Relaxed structures: RhCo4

In RhCo4, a fraction x of the Rh atoms was replaced by Ni. Every composition used one cell of 10 atoms with 2 of these sites, and the atoms and the lattice relaxed.

RhCo4 (I4/m), spin-polarized, relaxed in BEEF-vdW (VASP):
{"group": "I4/m", "cell": {"a": 5.731, "c": 3.616}, "sites": [["Co", "8h", 0.0963, 0.3057, 0.5], ["Rh", "2a", 0, 0, 0]]}

RhCo4 (I4/m), spin-polarized, relaxed in BLYP (VASP):
{"group": "I4/m", "cell": {"a": 5.801, "c": 3.656}, "sites": [["Co", "8h", 0.096, 0.3068, 0.5], ["Rh", "2a", 0, 0, 0]]}

RhCo4 (I4/m), spin-polarized, relaxed in r2SCAN+rVV10 (our DFT code):
{"group": "I4/m", "cell": {"a": 5.69, "c": 3.558}, "sites": [["Co", "8h", 0.0979, 0.3049, 0.5], ["Rh", "2a", 0, 0, 0]]}

RhCo4 (I4/m), spin-polarized, relaxed in HSE03 (our DFT code):
{"group": "I4/m", "cell": {"a": 5.751, "c": 3.664}, "sites": [["Co", "8h", 0.0999, 0.3018, 0.5], ["Rh", "2a", 0, 0, 0]]}

RhCo4 (I4/m), spin-polarized, relaxed in HSE06 (our DFT code):
{"group": "I4/m", "cell": {"a": 5.746, "c": 3.666}, "sites": [["Co", "8h", 0.0998, 0.3018, 0.5], ["Rh", "2a", 0, 0, 0]]}

NiRhCo8 (P4/m), spin-polarized, relaxed in PBEsol (our DFT code):
{"group": "P4/m", "cell": {"a": 5.546, "c": 3.519}, "sites": [["Co", "4j", 0.1924, 0.3968, 0], ["Co", "4k", 0.0931, 0.7026, 0.5], ["Ni", "1a", 0, 0, 0], ["Rh", "1d", 0.5, 0.5, 0.5]]}

NiRhCo8 (P4/m), spin-polarized, relaxed in BEEF-vdW (VASP):
{"group": "P4/m", "cell": {"a": 5.648, "c": 3.587}, "sites": [["Co", "4j", 0.1922, 0.3962, 0], ["Co", "4k", 0.0928, 0.7027, 0.5], ["Ni", "1a", 0, 0, 0], ["Rh", "1d", 0.5, 0.5, 0.5]]}

NiRhCo8 (P4/m), spin-polarized, relaxed in BLYP (VASP):
{"group": "P4/m", "cell": {"a": 5.714, "c": 3.629}, "sites": [["Co", "4j", 0.1911, 0.3967, 0], ["Co", "4k", 0.0926, 0.7028, 0.5], ["Ni", "1a", 0, 0, 0], ["Rh", "1d", 0.5, 0.5, 0.5]]}

NiRhCo8 (P4/m), spin-polarized, relaxed in r2SCAN+rVV10 (our DFT code):
{"group": "P4/m", "cell": {"a": 5.593, "c": 3.534}, "sites": [["Co", "4j", 0.1924, 0.3945, 0], ["Co", "4k", 0.0938, 0.7035, 0.5], ["Ni", "1a", 0, 0, 0], ["Rh", "1d", 0.5, 0.5, 0.5]]}

NiRhCo8 (P4/m), spin-polarized, relaxed in HSE03 (our DFT code):
{"group": "P4/m", "cell": {"a": 5.714, "c": 3.62}, "sites": [["Co", "4j", 0.1938, 0.3967, 0], ["Co", "4k", 0.0964, 0.7045, 0.5], ["Ni", "1a", 0, 0, 0], ["Rh", "1d", 0.5, 0.5, 0.5]]}

NiRhCo8 (P4/m), spin-polarized, relaxed in HSE06 (our DFT code) (doubtful: the cells may be in different spin or electronic states, so their differences needn't come from the stated change):
{"group": "P4/m", "cell": {"a": 5.691, "c": 3.737}, "sites": [["Co", "4j", 0.2006, 0.391, 0], ["Co", "4k", 0.0919, 0.6973, 0.5], ["Ni", "1a", 0, 0, 0], ["Rh", "1d", 0.5, 0.5, 0.5]]}

NiCo4 (I4/m), spin-polarized, relaxed in r2SCAN (our DFT code):
{"group": "I4/m", "cell": {"a": 5.497, "c": 3.539}, "sites": [["Co", "8h", 0.0999, 0.299, 0.5], ["Ni", "2a", 0, 0, 0]]}

NiCo4 (I4/m), spin-polarized, relaxed in BEEF-vdW (VASP):
{"group": "I4/m", "cell": {"a": 5.568, "c": 3.545}, "sites": [["Co", "8h", 0.0981, 0.2996, 0.5], ["Ni", "2a", 0, 0, 0]]}

NiCo4 (I4/m), spin-polarized, relaxed in r2SCAN+rVV10 (our DFT code):
{"group": "I4/m", "cell": {"a": 5.479, "c": 3.527}, "sites": [["Co", "8h", 0.0999, 0.299, 0.5], ["Ni", "2a", 0, 0, 0]]}

NiCo4 (I4/m), spin-polarized, relaxed in HSE03 (our DFT code):
{"group": "I4/m", "cell": {"a": 5.653, "c": 3.587}, "sites": [["Co", "8h", 0.1028, 0.2989, 0.5], ["Ni", "2a", 0, 0, 0]]}
